Relaxed structures: Ga4N2PAs

The N and P atoms of Ga4N2PAs were arranged in different patterns on the sites that they share. All patterns used one cell of 16 atoms with 6 of these sites, and the atoms and the lattice relaxed.

Ga4N2PAs (P3m1), P3m1 order with 40% unlike pairs, relaxed in r2SCAN (VASP):
{"group": "P3m1", "cell": {"a": 3.551, "c": 11.847}, "sites": [["As", "1b", "1/3", "2/3", 0.3166], ["Ga", "1b", "1/3", "2/3", 0.0125], ["Ga", "1b", "1/3", "2/3", 0.5237], ["Ga", "1c", "2/3", "1/3", 0.2232], ["Ga", "1c", "2/3", "1/3", 0.7339], ["N", "1c", "2/3", "1/3", 0.0586], ["N", "1c", "2/3", "1/3", 0.5677], ["P", "1b", "1/3", "2/3", 0.8138]]}

Ga4N2PAs (P3m1), P3m1 order with 40% unlike pairs, relaxed in PBEsol (VASP):
{"group": "P3m1", "cell": {"a": 3.535, "c": 11.872}, "sites": [["As", "1a", 0, 0, 0.6824], ["Ga", "1a", 0, 0, 0.4742], ["Ga", "1a", 0, 0, 0.9878], ["Ga", "1c", "2/3", "1/3", 0.2665], ["Ga", "1c", "2/3", "1/3", 0.7789], ["N", "1c", "2/3", "1/3", 0.4321], ["N", "1c", "2/3", "1/3", 0.9423], ["P", "1a", 0, 0, 0.1859]]}

Ga4N2PAs (P3m1), P3m1 order with 30% unlike pairs, relaxed in r2SCAN (VASP):
{"group": "P3m1", "cell": {"a": 3.557, "c": 23.592}, "sites": [["As", "1c", "2/3", "1/3", 0.3468], ["As", "1c", "2/3", "1/3", 0.8451], ["Ga", "1a", 0, 0, 0.1371], ["Ga", "1a", 0, 0, 0.3933], ["Ga", "1a", 0, 0, 0.6031], ["Ga", "1a", 0, 0, 0.8915], ["Ga", "1c", "2/3", "1/3", 0.2427], ["Ga", "1c", "2/3", "1/3", 0.4985], ["Ga", "1c", "2/3", "1/3", 0.7425], ["Ga", "1c", "2/3", "1/3", 0.9973], ["N", "1a", 0, 0, 0.2205], ["N", "1a", 0, 0, 0.4762], ["N", "1a", 0, 0, 0.974], ["N", "1c", "2/3", "1/3", 0.5809], ["P", "1a", 0, 0, 0.7035], ["P", "1c", "2/3", "1/3", 0.097]]}

Ga4N2PAs (P3m1), P3m1 order with 30% unlike pairs, relaxed in PBEsol (VASP):
{"group": "P3m1", "cell": {"a": 3.54, "c": 23.658}, "sites": [["As", "1c", "2/3", "1/3", 0.346], ["As", "1c", "2/3", "1/3", 0.8447], ["Ga", "1a", 0, 0, 0.1373], ["Ga", "1a", 0, 0, 0.3943], ["Ga", "1a", 0, 0, 0.6026], ["Ga", "1a", 0, 0, 0.8928], ["Ga", "1c", "2/3", "1/3", 0.2414], ["Ga", "1c", "2/3", "1/3", 0.4986], ["Ga", "1c", "2/3", "1/3", 0.7423], ["Ga", "1c", "2/3", "1/3", 0.9976], ["N", "1a", 0, 0, 0.2204], ["N", "1a", 0, 0, 0.4766], ["N", "1a", 0, 0, 0.9746], ["N", "1c", "2/3", "1/3", 0.5808], ["P", "1a", 0, 0, 0.7029], ["P", "1c", "2/3", "1/3", 0.097]]}

Ga4N2PAs (P3m1), P3m1 order with 20% unlike pairs, relaxed in r2SCAN (VASP):
{"group": "P3m1", "cell": {"a": 3.56, "c": 23.503}, "sites": [["As", "1c", "2/3", "1/3", 0.3419], ["As", "1c", "2/3", "1/3", 0.8421], ["Ga", "1a", 0, 0, 0.1327], ["Ga", "1a", 0, 0, 0.3885], ["Ga", "1a", 0, 0, 0.599], ["Ga", "1a", 0, 0, 0.8878], ["Ga", "1c", "2/3", "1/3", 0.0269], ["Ga", "1c", "2/3", "1/3", 0.2375], ["Ga", "1c", "2/3", "1/3", 0.494], ["Ga", "1c", "2/3", "1/3", 0.7389], ["N", "1a", 0, 0, 0.2156], ["N", "1a", 0, 0, 0.4717], ["N", "1c", "2/3", "1/3", 0.1104], ["N", "1c", "2/3", "1/3", 0.5767], ["P", "1a", 0, 0, 0.6998], ["P", "1a", 0, 0, 0.9864]]}

Ga4N2PAs (P3m1), P3m1 order with 20% unlike pairs, relaxed in PBEsol (VASP):
{"group": "P3m1", "cell": {"a": 3.545, "c": 23.552}, "sites": [["As", "1c", "2/3", "1/3", 0.3414], ["As", "1c", "2/3", "1/3", 0.8417], ["Ga", "1a", 0, 0, 0.1326], ["Ga", "1a", 0, 0, 0.3895], ["Ga", "1a", 0, 0, 0.5986], ["Ga", "1a", 0, 0, 0.8886], ["Ga", "1c", "2/3", "1/3", 0.0276], ["Ga", "1c", "2/3", "1/3", 0.2365], ["Ga", "1c", "2/3", "1/3", 0.4942], ["Ga", "1c", "2/3", "1/3", 0.7387], ["N", "1a", 0, 0, 0.2154], ["N", "1a", 0, 0, 0.4721], ["N", "1c", "2/3", "1/3", 0.1106], ["N", "1c", "2/3", "1/3", 0.5768], ["P", "1a", 0, 0, 0.6993], ["P", "1a", 0, 0, 0.9866]]}

Ga4N2PAs (P3m1), P3m1 order with 10% unlike pairs, relaxed in r2SCAN (VASP):
{"group": "P3m1", "cell": {"a": 3.56, "c": 23.496}, "sites": [["As", "1c", "2/3", "1/3", 0.3553], ["As", "1c", "2/3", "1/3", 0.821], ["Ga", "1a", 0, 0, 0.145], ["Ga", "1a", 0, 0, 0.4016], ["Ga", "1a", 0, 0, 0.6116], ["Ga", "1a", 0, 0, 0.867], ["Ga", "1c", "2/3", "1/3", 0.0055], ["Ga", "1c", "2/3", "1/3", 0.251], ["Ga", "1c", "2/3", "1/3", 0.5071], ["Ga", "1c", "2/3", "1/3", 0.7163], ["N", "1a", 0, 0, 0.2286], ["N", "1a", 0, 0, 0.485], ["N", "1a", 0, 0, 0.6947], ["N", "1c", "2/3", "1/3", 0.5901], ["P", "1a", 0, 0, 0.9657], ["P", "1c", "2/3", "1/3", 0.1046]]}

Ga4N2PAs (P3m1), P3m1 order with 10% unlike pairs, relaxed in PBEsol (VASP):
{"group": "P3m1", "cell": {"a": 3.543, "c": 23.559}, "sites": [["As", "1c", "2/3", "1/3", 0.3548], ["As", "1c", "2/3", "1/3", 0.8201], ["Ga", "1a", 0, 0, 0.1454], ["Ga", "1a", 0, 0, 0.403], ["Ga", "1a", 0, 0, 0.6114], ["Ga", "1a", 0, 0, 0.8676], ["Ga", "1c", "2/3", "1/3", 0.0061], ["Ga", "1c", "2/3", "1/3", 0.2501], ["Ga", "1c", "2/3", "1/3", 0.5074], ["Ga", "1c", "2/3", "1/3", 0.715], ["N", "1a", 0, 0, 0.2286], ["N", "1a", 0, 0, 0.4856], ["N", "1a", 0, 0, 0.6944], ["N", "1c", "2/3", "1/3", 0.5903], ["P", "1a", 0, 0, 0.9657], ["P", "1c", "2/3", "1/3", 0.1046]]}
